Computed properties of Ge2ScBiSeTe4 (Cm)

Ge2ScBiSeTe4 was derived from Ge2Sb2SeTe4 (Cm; itself made from Ge2Sb2Te5 by substitution) by replacing Sb by Bi, then replacing 50% of the Bi by Sc in an ordered pattern.

Method
The geometry is from PBEsol (VASP, 500 eV cutoff) under symmetry constraints. Single-point runs followed with the hybrid HSE06 (VASP). Values from the machine-learned potential PET-OMat-S follow a separate relaxation.

Computing times, on virtual CPUs of a shared server
Method | k-points | One run
PBEsol (VASP) | 5×5×4 | 5.6 min on 1 CPU
r2SCAN+rVV10 (VASP) | 5×5×4 | 3 min on 12 CPUs
HSE06 (VASP) | 3×3×2 | 4.8 min on 4 CPUs
PET-OMat-S | n/a | under 1 s on 1 CPU
One run is the wall time to compute the 9-atom cell from scratch, at fixed geometry with those k-points, plus any analysis of its bands, orbitals and charges, which differs between methods.

A machine-learned potential finds that this structure, once disturbed, distorts and gains at least 9 meV per atom. The HSE06 k-mesh misses a band edge, which was reached by a step of 0.28 eV along the PBEsol bands. Spin-orbit coupling is left out of the properties listed below, though the crystal holds Bi and Te.

Properties
Method | Band gap (eV) | Formation energy (eV/atom) | Volume per atom (Å³) | Harmonic-mean hole mass (m_e)
PBEsol | 0.57 | −0.408 | 28.95 | 0.22
HSE06 | 0.90 | n/a | n/a | n/a
PET-OMat-S | n/a | −0.421 | 31.03 | n/a

In PBEsol the valence edge is mainly Te p.

Stability
At 0 K, local-orbital PBE in the program CP2K finds it unstable, with imaginary vibration at the zone centre (down to 88i cm⁻¹).

Structure
data_Ge2ScBiSeTe4
_symmetry_space_group_name_H-M 'Cm'
_symmetry_Int_Tables_number 8
_cell_length_a 13.197
_cell_length_b 5.92
_cell_length_c 9.324
_cell_angle_alpha 90
_cell_angle_beta 134.34
_cell_angle_gamma 90
loop_
_atom_site_label
_atom_site_fract_x
_atom_site_fract_y
_atom_site_fract_z
Ge1 0.5027 0 0.0155
Ge2 0.2852 0 0.1842
Se1 0.8146 0 0.204
Sc1 0.0926 0 0.4063
Bi1 0.9009 0 0.5774
Te1 0.3838 0 0.5897
Te2 0.2168 0 0.8105
Te3 0.0097 0 0.0187
Te4 0.5936 0 0.3936